Crystal record: FeCoB2 (Imm2)

This crystal was derived from RuB (Immm) by replacing 50% of the Ru by Fe in an ordered pattern, then replacing Ru by Co.

PBEsol: plane-wave DFT (our DFT code), gave the structure
HSE06: hybrid DFT (our DFT code), relaxed for itself
MACE-MPA-0: machine-learned potential, relaxed for itself

Computing times, on virtual CPUs of a shared AMD EPYC server
Method | k-points | One run
PBEsol (our DFT code) | 14×14×14 | 50 s on 1 CPU
r2SCAN (our DFT code) | 14×14×14 | 36 s on 1 CPU
OFR2 (VASP) | 14×14×14 | not given
HSE06 (our DFT code) | 11×11×11 | 37 s on 4 CPUs
HISS (our DFT code) | 11×11×11 | 34 s on 4 CPUs
RPA@r2SCAN (VASP) | n/a | not given
MACE-MPA-0 | n/a | under 1 s on 1 CPU
PBEsol+DMFT (w2dynamics) | 14×14×14 | not given
One run is the wall time to compute the 4-atom cell from scratch, at fixed geometry with those k-points, plus any analysis of its bands, orbitals and charges, which differs between methods. The RPA's time for a cell covers about twenty starts of its program, on the primitive cell and several k-meshes, which count as one run. DMFT's k-points and times are for primitive cells, which can have fewer atoms, and one run covers its bands and all the iterations of its loop.

The properties listed below are for a state with no moment on Co or Fe. HSE06 tends to make a metal's bands too wide and its moments too large, so a GGA is often nearer to measurement. The density of states is a broadened average over interpolated bands, and can be 20% or more from the value at the Fermi level itself. A review of the runs doubts the formation energy, volume per atom and density of states from HSE06 (our DFT code) and HISS (our DFT code), as a missing or small moment may come from starting with too little spin, or none.

The crystal is orthorhombic (Imm2). Its primitive cell in POSCAR format:
FeCoB2
1.0
-1.3686 2.3106 2.6107
1.3686 -2.3106 2.6107
1.3686 2.3106 -2.6107
B Fe Co
2 1 1
Direct
0.3132 0.0001 0.3131
0.687 0.0001 0.6869
0.2559 0.2559 0
0.7439 0.7439 0

At 0 K, PBEsol finds no imaginary vibration at the zone centre. The RPA's numerical error is about 5 meV per atom in a crystal with a clear gap and 15 in one without, or at times three times that, so it doesn't resolve smaller differences. Its formation energies count from magnetic elements whose own energies can be 0.1 to 0.2 eV per atom off. In RPA@r2SCAN (VASP), at the PBEsol geometry and so with some strain energy, this crystal's formation energy from the elements is −0.050 eV/atom.

Property | Method and value
Formation energy (eV/atom) | PBEsol gives −0.262, HSE06 gives 0.271, MACE-MPA-0 gives −0.195
Volume per atom (Å³) | PBEsol gives 8.26, HSE06 gives 8.12, MACE-MPA-0 gives 8.42
Bulk modulus (GPa) | PBEsol gives 277, MACE-MPA-0 gives 211
Density of states at E_F (states/eV per atom) | PBEsol gives 0.52, HSE06 gives 0.19
Shear modulus (GPa) | PBEsol gives 110, MACE-MPA-0 gives 106
Debye temperature from elasticity (K) | PBEsol gives 662, MACE-MPA-0 gives 649

It has no band gap in PBEsol, and the states at the Fermi level are mainly Fe d and Co d. It has none in HSE06 or HISS either. Dynamical mean-field theory (PBEsol+DMFT in w2dynamics; U = 7.3 eV and J = 0.88 eV on Co d; U = 6.6 eV and J = 0.82 eV on Fe d) describes the paramagnet at 600 K. Such results depend on U and J. The paramagnet is a Fermi liquid. It has a mass enhancement of 1.4 and no large unscreened d moment.

A sample of this composition has been made, with a cell that fits Pnma (Abeysinghe et al., 2023).